Ba4BiSb (I4mm)

The starting structure is that of Ba2Bi (I4/mmm), with 1/2 of the Bi replaced by Sb in one ordered arrangement.

The geometry is from PBEsol (GPAW, 550 eV cutoff) under symmetry constraints. Single-point runs followed with LAK (VASP). Values from the machine-learned potential SevenNet-0 and LDA (VASP) follow a separate relaxation.

Computing times, on virtual CPUs of a shared server
Method | k-points | One run
PBEsol (GPAW) | 7×7×7 | 2.8 min on 6 CPUs
LDA (VASP) | 7×7×7 | not given
LAK (VASP) | 7×7×7 | not given
HSE06 (VASP) | 4×4×4 | not given
SevenNet-0 | n/a | under 1 s on 1 CPU
One run is the wall time to compute the 6-atom cell from scratch, at fixed geometry with those k-points, plus any analysis of its bands, orbitals and charges, which differs between methods.

The density of states is a broadened average over interpolated bands, and can be 20% or more from the value at the Fermi level itself.

Method | Formation energy (eV/atom) | Volume per atom (Å³) | Bulk modulus (GPa) | Density of states within 0.4 eV of E_F (states/eV per atom)
PBEsol | −0.848 | 42.38 | n/a | 0.64
SevenNet-0 | −0.924 | 45.06 | 20 | n/a
LAK | n/a | n/a | n/a | 0.51
LDA | −0.863 | 41.03 | n/a | 0.65

It has no band gap in PBEsol, and the states at the Fermi level are mainly Ba d.

At 0 K, local-orbital LDA in the program SIESTA finds no imaginary vibration at the zone centre.

data_Ba4BiSb
_symmetry_space_group_name_H-M 'I4mm'
_symmetry_Int_Tables_number 107
_cell_length_a 5.183
_cell_length_b 5.183
_cell_length_c 18.927
_cell_angle_alpha 90
_cell_angle_beta 90
_cell_angle_gamma 90
loop_
_atom_site_label
_atom_site_fract_x
_atom_site_fract_y
_atom_site_fract_z
Sb1 0 0 0.867
Ba1 0 0.5 0.4984
Ba2 0 0 0.3206
Ba3 0 0 0.6815
Bi1 0 0 0.134